Relaxed structures: Zr3PtNiAuZn3

In Zr3PtNiAuZn3, one Zr atom in 9 was replaced by Sc or Hf. All runs used one cell of 27 atoms, in which the atoms and the lattice relaxed.

Sc substituting for Zr in Zr3PtNiAuZn3 (P3), 1 in 9, relaxed in r2SCAN:
27
Lattice="-7.1441 -0.0038 -3.4584 3.5754 6.1795 -3.4584 3.5689 -6.1759 -3.4587" pbc="T T T"
Ni 0.021 0.003 -8.668
Zn -1.617 2.001 -8.651
Zn -0.945 -2.378 -8.627
Zn 2.56 0.391 -8.649
Zr -2.905 -4.167 -6.914
Zr 1.39 -1.56 -6.919
Sc -2.099 -0.411 -6.913
Zr 5.084 -0.428 -6.913
Zr 0.652 1.978 -6.919
Au -3.579 2.061 -6.907
Zr -2.161 4.602 -6.912
Zn 1.956 -4.18 -5.184
Zn -0.942 -2.382 -5.208
Pt -3.577 -2.068 -5.183
Pt 3.566 -2.065 -5.198
Ni 0.019 0.002 -5.177
Zn -4.599 0.385 -5.179
Zn 2.554 0.394 -5.194
Zn -1.609 2.001 -5.188
Zn 2.644 3.778 -5.188
Pt 0.01 4.115 -5.182
Au -0.008 -4.11 -3.465
Zr 1.414 -1.568 -3.461
Zr -2.057 -0.437 -3.467
Zr 0.653 1.981 -3.459
Au -3.566 2.061 -3.462
Ni 0 -0.006 -1.717

Sc substituting for Zr in Zr3PtNiAuZn3 (P3), 1 in 9, relaxed in PBEsol:
27
Lattice="-7.1132 -0.0049 -3.4127 3.5609 6.1518 -3.4128 3.5524 -6.147 -3.4128" pbc="T T T"
Zn -0.947 -2.361 -8.51
Ni 0.019 0.003 -8.549
Zn 2.544 0.379 -8.535
Zn -1.6 1.994 -8.536
Zr -2.879 -4.151 -6.823
Zr 1.378 -1.566 -6.826
Sc -2.094 -0.398 -6.822
Zr 5.056 -0.417 -6.82
Zr 0.664 1.973 -6.828
Au -3.563 2.056 -6.816
Zr -2.158 4.571 -6.822
Zn 1.958 -4.158 -5.115
Zn -0.945 -2.365 -5.139
Pt -3.562 -2.058 -5.119
Pt 3.551 -2.055 -5.124
Ni 0.017 0.002 -5.111
Zn -4.583 0.373 -5.114
Zn 2.539 0.384 -5.122
Zn -1.591 1.995 -5.119
Zn 2.625 3.769 -5.122
Pt 0.01 4.097 -5.114
Au -0.008 -4.095 -3.42
Zr 1.396 -1.572 -3.415
Zr -2.057 -0.423 -3.423
Au -3.55 2.049 -3.416
Zr 0.665 1.976 -3.413
Ni 0.001 -0.006 -1.697

Hf substituting for Zr in Zr3PtNiAuZn3 (P3), 1 in 9, relaxed in r2SCAN:
27
Lattice="-7.1312 0.0067 -3.4598 3.5598 6.172 -3.4597 3.5715 -6.1789 -3.46" pbc="T T T"
Zn -1.613 2.011 -8.659
Zn -0.929 -2.397 -8.635
Ni -0.007 -0.002 -8.625
Zn 2.54 0.383 -8.639
Zr -2.892 -4.189 -6.917
Zr 1.402 -1.583 -6.916
Hf -2.061 -0.41 -6.923
Zr 5.071 -0.434 -6.907
Zr 0.651 2.002 -6.924
Au -3.564 2.055 -6.919
Zr -2.164 4.608 -6.918
Zn 1.966 -4.173 -5.182
Zn -0.934 -2.392 -5.215
Pt 3.574 -2.053 -5.16
Pt -3.56 -2.047 -5.222
Ni -0.007 0.001 -5.218
Zn -4.587 0.393 -5.192
Zn 2.539 0.394 -5.2
Zn -1.611 2 -5.189
Zn 2.63 3.776 -5.18
Pt -0.003 4.116 -5.185
Au -0.002 -4.104 -3.468
Zr 1.389 -1.559 -3.464
Zr -2.054 -0.437 -3.469
Au -3.56 2.046 -3.455
Zr 0.655 2 -3.457
Ni 0.002 -0.001 -1.725

Hf substituting for Zr in Zr3PtNiAuZn3 (P3), 1 in 9, relaxed in PBEsol:
27
Lattice="-7.1055 0.0057 -3.409 3.5479 6.1499 -3.4091 3.5578 -6.1558 -3.4092" pbc="T T T"
Zn -0.933 -2.381 -8.512
Ni -0.007 -0.001 -8.503
Zn 2.527 0.37 -8.513
Zn -1.594 2.008 -8.536
Zr -2.864 -4.175 -6.816
Zr 1.389 -1.591 -6.814
Hf -2.058 -0.395 -6.822
Zr 5.044 -0.416 -6.806
Au -3.548 2.046 -6.818
Zr 0.664 1.996 -6.822
Zr -2.163 4.576 -6.817
Zn 1.97 -4.154 -5.105
Zn -0.94 -2.375 -5.137
Pt -3.547 -2.04 -5.147
Pt 3.561 -2.045 -5.085
Ni -0.007 0.001 -5.138
Zn -4.574 0.379 -5.116
Zn 2.524 0.38 -5.123
Zn -1.592 1.998 -5.11
Zn 2.611 3.771 -5.103
Pt -0.003 4.101 -5.108
Au -0.006 -4.09 -3.417
Zr 1.373 -1.568 -3.413
Zr -2.056 -0.421 -3.416
Au -3.546 2.039 -3.404
Zr 0.67 1.993 -3.405
Ni 0.001 -0.001 -1.699
